Monoclinic Hf2Ta3NbW2Si4 from first principles

Hf2Ta3NbW2Si4 was derived from HfTa2WSi2 (Fmm2; itself made from Ta2Si by substitution) by replacing 25% of the Ta by Nb in an ordered pattern.

The DFT code relaxed the cell in r2SCAN, with the DFT code's soft PAW datasets, plane waves to 500 eV, Gaussian smearing of 0.1 eV. A copy was also relaxed with the machine-learned potential PET-OMAD-S.

Computing times, on virtual CPUs of a shared AMD EPYC server
Method | k-points | One run
r2SCAN | 7×6×6 | 3.2 min on 1 CPU
PET-OMAD-S | n/a | under 1 s on 1 CPU
One run is the wall time to compute the 12-atom cell from scratch, at fixed geometry with those k-points, plus any analysis of its bands, orbitals and charges, which differs between methods.

The density of states is a broadened average over interpolated bands, and can be 20% or more from the value at the Fermi level itself.

Property | r2SCAN | PET-OMAD-S
Formation energy (eV/atom) | −0.521 | −0.542
Volume per atom (Å³) | 16.15 | 15.93
Bulk modulus (GPa) | 215 | 185
Density of states within 0.4 eV of E_F (states/eV per atom) | 0.58 | n/a
Shear modulus (GPa) | 117 | 88
Debye temperature from elasticity (K) | 399 | 346

It has no band gap in r2SCAN.

At 0 K, PBEsol in a DFT program finds no imaginary vibration at the zone centre.

The crystal is monoclinic, Pm (No. 6), with a = 6.179 Å, b = 5.067 Å, c = 6.191 Å, β = 90.1°. Its sites are Si 2c (0.004, 0.250, 0.504), 2c (0.504, 0.250, 0.004); Hf 1b (0.656, 1/2, 0.657), 1a (0.157, 0, 0.157); Nb 1b (0.839, 1/2, 0.168); Ta 1a (0.340, 0, 0.667), 1b (0.166, 1/2, 0.840), 1a (0.666, 0, 0.340); W 1b (0.330, 1/2, 0.330), 1a (0.829, 0, 0.827).